Computed properties of ZrWTiN2 (Cc)

ZrWTiN2 was modelled from ZrWMoN2 (Cc; itself made from Zr3N2 by substitution) by replacing Mo by Ti.

How was it computed?
The geometry is from r2SCAN (500 eV cutoff) under symmetry constraints. Values from PBEsol and the machine-learned potential MACE-MPA-0 follow a separate relaxation.

Computing times, on virtual CPUs of a shared AMD EPYC server
Method | k-points | One run
r2SCAN | 7×7×6 | 1.7 min on 1 CPU
PBEsol | 7×7×6 | 62 s on 1 CPU
MACE-MPA-0 | n/a | under 1 s on 1 CPU
PBEsol+DMFT (w2dynamics) | 8×8×8 | not given
One run is the wall time to compute the 10-atom cell from scratch, at fixed geometry with those k-points, plus any analysis of its bands, orbitals and charges, which differs between methods. DMFT's k-points and times are for primitive cells, which can have fewer atoms, and one run covers its bands and all the iterations of its loop.

The density of states is a broadened average over interpolated bands, and can be 20% or more from the value at the Fermi level itself.

Where are the atoms?
Monoclinic, Cc (No. 9), with a = 9.067 Å, b = 5.286 Å, c = 5.996 Å, β = 122.2°
N 4a (0.094, 0.240, 0.017), 4a (0.406, 0.735, 0.482)
Zr 4a (0.498, 0.083, 0.748)
Ti 4a (0.340, 0.411, 0.250)
W 4a (0.161, 0.083, 0.753)

What does the calculation predict?
Formation energy (eV/atom): r2SCAN gives −1.172, PBEsol gives −1.221, MACE-MPA-0 gives −1.086
Volume per atom (Å³): r2SCAN gives 12.16, PBEsol gives 11.93, MACE-MPA-0 gives 12.21
Bulk modulus (GPa): PBEsol gives 274, MACE-MPA-0 gives 225
Density of states at E_F (states/eV per atom): r2SCAN gives 0.28, PBEsol gives 0.32
Shear modulus (GPa): PBEsol gives 140, MACE-MPA-0 gives 93
Debye temperature from elasticity (K): PBEsol gives 549, MACE-MPA-0 gives 452
Highest phonon at Γ (cm⁻¹): PBEsol gives 635, MACE-MPA-0 gives 484

It has no band gap in r2SCAN, and the states at the Fermi level are mainly Ti d, W d and Zr d. Dynamical mean-field theory (PBEsol+DMFT in w2dynamics; U = 4.6 eV and J = 0.57 eV on Ti d; a static U of 6 eV on N p) describes the paramagnet at 600 K. Such results depend on U and J, and some true Mott insulators stay metals. The paramagnet is a Fermi liquid. It has a mass enhancement of 1.1 and no large unscreened d moment.

What is known of its stability?
At 0 K, r2SCAN finds no imaginary vibration in a supercell of 80 atoms.